Li3VSSe3 (R3m)

Li3VSSe3 was modelled from Li3TaSSe3 (R3m) by replacing Ta by V.

VASP relaxed the cell in PBEsol, with PBE PAW potentials (Li_sv, S, V_sv, Se), a 520 eV cutoff, Gaussian smearing of 0.02 eV. A copy was also relaxed with the hybrid HSE06 (VASP), the machine-learned potential SevenNet-0 and r2SCAN (GPAW).

Computing times, on virtual CPUs of a shared Intel Xeon server
Method | k-points | One run
PBEsol (VASP) | 4×4×4 | not given
r2SCAN (GPAW) | 4×4×4 | 1.8 min on 2 CPUs
MS-B86bl (VASP) | 4×4×4 | not given
HSE06 (VASP) | 3×3×3 | not given
r2SCAN0 (VASP) | 3×3×3 | not given
SevenNet-0 | n/a | under 1 s on 1 CPU
One run is the wall time to compute the 8-atom cell from scratch, at fixed geometry with those k-points, plus any analysis of its bands, orbitals and charges, which differs between methods. Semilocal runs correct the energies, forces and stresses of HSE06 (VASP) and r2SCAN0 (VASP) for a coarse k-mesh, and a single run's time leaves them out.

The formation energy's elemental references include the S8 molecule. The HSE06 k-mesh is coarse, which can put its gap about 0.05 eV off.

Band gap (eV): PBEsol gives 1.52, HSE06 gives 2.64, r2SCAN gives 1.80
Formation energy (eV/atom): PBEsol gives −0.959, HSE06 gives −1.133, SevenNet-0 gives −1.012, r2SCAN gives −1.156
Volume per atom (Å³): PBEsol gives 27.60, HSE06 gives 28.76, SevenNet-0 gives 28.52, r2SCAN gives 28.68
Mean static permittivity: PBEsol gives 4.5
Bulk modulus (GPa): PBEsol gives 11, SevenNet-0 gives 13, r2SCAN gives 11
Harmonic-mean electron mass (m_e): PBEsol gives 1.999, HSE06 gives 2.053, r2SCAN gives 2.192
Mean electronic permittivity: PBEsol gives 3.63

In PBEsol the gap is indirect; the valence edge is mainly Se p; the conduction edge is mainly V d. r2SCAN0 typically makes a semiconductor's gap 0.7 eV too wide. The hybrid r2SCAN0 in the program VASP disagrees on the band gap, giving 3.58 eV.

At 0 K, PBEsol finds no imaginary vibration at the zone centre.

Trigonal, R3m (No. 160, hexagonal axes), with a = 8.429 Å, c = 10.765 Å
Li 9b (0.1637, 0.3274, 0.0016)
S 3a (0, 0, 0.9703)
Se 9b (0.1474, 0.2949, 0.2387)
V 3a (0, 0, 0.1696)